Orthorhombic WMo3S8 from first principles

The starting structure is that of MoS2 (P6_3/mmc), with 1/4 of the Mo replaced by W in one ordered arrangement.

How was it computed?
We optimised the atoms and lattice with plane-wave PBE+D3(BJ) in GPAW, keeping the symmetry. We then ran GLLB-SC (GPAW) on the result. For comparison we relaxed it with the machine-learned potential MACE-MPA-0+D3(BJ).

Computing times, on virtual CPUs of a shared server
Method | k-points | One run
PBE+D3(BJ) (GPAW) | 7×7×7 | 11 min on 8 CPUs
GLLB-SC (GPAW) | 7×7×7 | 41 min on 2 CPUs
MACE-MPA-0+D3(BJ) | n/a | under 1 s on 1 CPU
One run is the wall time to compute the 12-atom cell from scratch, at fixed geometry with those k-points, plus any analysis of its bands, orbitals and charges, which differs between methods.

Spin-orbit coupling is left out of the properties listed below, though the crystal holds W. The formation energy's elemental references include the S8 molecule.

Where are the atoms?
data_WMo3S8
_symmetry_space_group_name_H-M 'Imm2'
_symmetry_Int_Tables_number 44
_cell_length_a 3.15
_cell_length_b 24.155
_cell_length_c 5.456
_cell_angle_alpha 90
_cell_angle_beta 90
_cell_angle_gamma 90
loop_
_atom_site_label
_atom_site_fract_x
_atom_site_fract_y
_atom_site_fract_z
S1 0 0.065 0.3334
S2 0 0.3148 0.6666
S3 0 0.1852 0.6667
S4 0 0.4349 0.3334
Mo1 0 0.25 0.3333
Mo2 0 0 0.6676
W1 0.5 0 0.1657

What is known of its stability?
At 0 K, MACE-MPA-0+D3(BJ) finds no imaginary vibration at the zone centre.

What does the calculation predict?
Property | PBE+D3(BJ) | GLLB-SC | MACE-MPA-0+D3(BJ)
Band gap (eV) | 0.77 | 1.24 | n/a
Formation energy (eV/atom) | −1.006 | n/a | −0.982
Volume per atom (Å³) | 17.30 | n/a | 17.86
Bulk modulus (GPa) | n/a | n/a | 74

In PBE+D3(BJ) the gap is indirect; the valence edge is mainly Mo d and S p; the conduction edge is mainly Mo d and S p.